Relaxed structures: Ni2SnSb

Superlattices of Ni2SnSb and Ni2BiSb were built with (001) interfaces. Each has n planes of Sn and then n of Bi, and n was varied. Indices refer to the conventional cell of the ordered crystal (Amm2). Each stands free: its atoms and lattice relaxed, so the two kinds of layer share one in-plane lattice. The two pure crystals are given unstrained, in the same structure.

Ni2SnSb (Amm2), relaxed in r2SCAN (VASP):
{"group": "Amm2", "cell": {"a": 3.925, "b": 3.508, "c": 9.518}, "sites": [["Ni", "2a", 0, 0, 0.7346], ["Ni", "2b", 0.5, 0, 0.5697], ["Sb", "2b", 0.5, 0, 0.29], ["Sn", "2a", 0, 0, 0.0115]]}

Ni4SnBiSb2 (Pmm2), 1 + 1 superlattice, relaxed in PBEsol (VASP):
{"group": "Pmm2", "cell": {"a": 3.535, "b": 3.906, "c": 9.689}, "sites": [["Bi", "1c", 0.5, 0, 0.7421], ["Ni", "1a", 0, 0, 0.5073], ["Ni", "1b", 0, 0.5, 0.6701], ["Ni", "1c", 0.5, 0, 0.0237], ["Ni", "1d", 0.5, 0.5, 0.1833], ["Sb", "1b", 0, 0.5, 0.9679], ["Sb", "1d", 0.5, 0.5, 0.4551], ["Sn", "1a", 0, 0, 0.239]]}

Ni4SnBiSb2 (Pmm2), 2 + 2 superlattice, relaxed in r2SCAN (VASP):
{"group": "Pmm2", "cell": {"a": 3.585, "b": 3.914, "c": 19.439}, "sites": [["Bi", "1a", 0, 0, 0.6164], ["Bi", "1c", 0.5, 0, 0.8739], ["Ni", "1a", 0, 0, 0.258], ["Ni", "1a", 0, 0, 0.7561], ["Ni", "1b", 0, 0.5, 0.3384], ["Ni", "1b", 0, 0.5, 0.8369], ["Ni", "1c", 0.5, 0, 0.0153], ["Ni", "1c", 0.5, 0, 0.5003], ["Ni", "1d", 0.5, 0.5, 0.0952], ["Ni", "1d", 0.5, 0.5, 0.5827], ["Sb", "1b", 0, 0.5, 0.4738], ["Sb", "1b", 0, 0.5, 0.99], ["Sb", "1d", 0.5, 0.5, 0.2315], ["Sb", "1d", 0.5, 0.5, 0.7311], ["Sn", "1a", 0, 0, 0.1232], ["Sn", "1c", 0.5, 0, 0.3658]]}

Ni4SnBiSb2 (Pmm2), 2 + 2 superlattice, relaxed in PBEsol (VASP):
{"group": "Pmm2", "cell": {"a": 3.545, "b": 3.9, "c": 19.339}, "sites": [["Bi", "1a", 0, 0, 0.6173], ["Bi", "1c", 0.5, 0, 0.8738], ["Ni", "1a", 0, 0, 0.2582], ["Ni", "1a", 0, 0, 0.7571], ["Ni", "1b", 0, 0.5, 0.3385], ["Ni", "1b", 0, 0.5, 0.8379], ["Ni", "1c", 0.5, 0, 0.0148], ["Ni", "1c", 0.5, 0, 0.5013], ["Ni", "1d", 0.5, 0.5, 0.0942], ["Ni", "1d", 0.5, 0.5, 0.5834], ["Sb", "1b", 0, 0.5, 0.4743], ["Sb", "1b", 0, 0.5, 0.9873], ["Sb", "1d", 0.5, 0.5, 0.2307], ["Sb", "1d", 0.5, 0.5, 0.7305], ["Sn", "1a", 0, 0, 0.1229], ["Sn", "1c", 0.5, 0, 0.3664]]}

Ni2BiSb (Amm2), relaxed in PBEsol (VASP):
{"group": "Amm2", "cell": {"a": 3.93, "b": 3.606, "c": 9.767}, "sites": [["Bi", "2a", 0, 0, 0.0092], ["Ni", "2a", 0, 0, 0.7336], ["Ni", "2b", 0.5, 0, 0.5751], ["Sb", "2b", 0.5, 0, 0.2878]]}
